Relaxed structures: Zr2Cu2GeSiAs2

One point defect at a time was put into Zr2Cu2GeSiAs2: As-on-Cu antisite (site 2 of 2); Zr vacancy. The perfect cell has 32 atoms. Its lattice was held, and the atoms relaxed.

A neutral As-on-Cu antisite (site 2 of 2) in Zr2Cu2GeSiAs2 (P-4m2), 32-atom cell, relaxed in r2SCAN (VASP):
{"group": "I-4m2", "cell": {"a": 7.361, "c": 19.387}, "sites": [["As", "2a", 0, 0, 0], ["As", "8i", 0, 0.2526, 0.5862], ["As", "8i", 0, 0.2623, 0.0975], ["Cu", "2b", 0, 0, 0.5], ["Cu", "4f", 0, 0.5, 0.0044], ["Cu", "8g", 0.2495, 0.2495, 0.5], ["Ge", "2c", 0, 0.5, 0.25], ["Ge", "2d", 0, 0.5, 0.75], ["Ge", "4e", 0, 0, 0.2491], ["Si", "8h", 0.2492, 0.2508, 0.75], ["Zr", "8i", 0, 0.2443, 0.3597], ["Zr", "8i", 0, 0.2504, 0.8619]]}

A neutral As-on-Cu antisite (site 2 of 2) in Zr2Cu2GeSiAs2 (P-4m2), 32-atom cell, relaxed in PBEsol (GPAW):
{"group": "I-4m2", "cell": {"a": 7.335, "c": 19.012}, "sites": [["As", "2a", 0, 0, 0], ["As", "8i", 0, 0.2526, 0.5878], ["As", "8i", 0, 0.2621, 0.0992], ["Cu", "2b", 0, 0, 0.5], ["Cu", "4f", 0, 0.5, 0.0043], ["Cu", "8g", 0.2494, 0.2494, 0.5], ["Ge", "2c", 0, 0.5, 0.25], ["Ge", "2d", 0, 0.5, 0.75], ["Ge", "4e", 0, 0, 0.2489], ["Si", "8h", 0.2491, 0.2509, 0.75], ["Zr", "8i", 0, 0.2435, 0.361], ["Zr", "8i", 0, 0.2501, 0.8634]]}

A neutral Zr vacancy in Zr2Cu2GeSiAs2 (P-4m2), 32-atom cell, relaxed in r2SCAN (VASP):
{"group": "Imm2", "cell": {"a": 7.361, "b": 7.361, "c": 19.387}, "sites": [["As", "2a", 0, 0, 0.1647], ["As", "2a", 0, 0, 0.6621], ["As", "2b", 0, 0.5, 0.1638], ["As", "2b", 0, 0.5, 0.6633], ["As", "8e", 0.2465, 0.2462, 0.338], ["Cu", "4c", 0.2474, 0, 0.7511], ["Cu", "4c", 0.2484, 0.5, 0.7515], ["Cu", "4d", 0, 0.2476, 0.7512], ["Cu", "4d", 0, 0.251, 0.2519], ["Ge", "4d", 0, 0.2441, 0.4972], ["Ge", "4d", 0, 0.2482, 0.9995], ["Si", "4c", 0.2481, 0.5, 0.4997], ["Si", "4c", 0.2491, 0, 0.4989], ["Zr", "2a", 0, 0, 0.8832], ["Zr", "2b", 0, 0.5, 0.3856], ["Zr", "2b", 0, 0.5, 0.886], ["Zr", "8e", 0.2494, 0.2493, 0.6127]]}

A neutral Zr vacancy in Zr2Cu2GeSiAs2 (P-4m2), 32-atom cell, relaxed in PBEsol (GPAW):
{"group": "Imm2", "cell": {"a": 7.335, "b": 7.335, "c": 19.012}, "sites": [["As", "2a", 0, 0, 0.162], ["As", "2a", 0, 0, 0.6613], ["As", "2b", 0, 0.5, 0.1623], ["As", "2b", 0, 0.5, 0.6615], ["As", "8e", 0.2435, 0.2568, 0.3408], ["Cu", "4c", 0.2482, 0.5, 0.7519], ["Cu", "4c", 0.2485, 0, 0.7507], ["Cu", "4d", 0, 0.2493, 0.2511], ["Cu", "4d", 0, 0.2516, 0.7519], ["Ge", "4d", 0, 0.2518, 0.9994], ["Ge", "4d", 0, 0.2569, 0.4963], ["Si", "4c", 0.2475, 0, 0.4995], ["Si", "4c", 0.2493, 0.5, 0.4982], ["Zr", "2a", 0, 0, 0.3842], ["Zr", "2a", 0, 0, 0.8845], ["Zr", "2b", 0, 0.5, 0.8821], ["Zr", "8e", 0.2494, 0.2506, 0.6136]]}
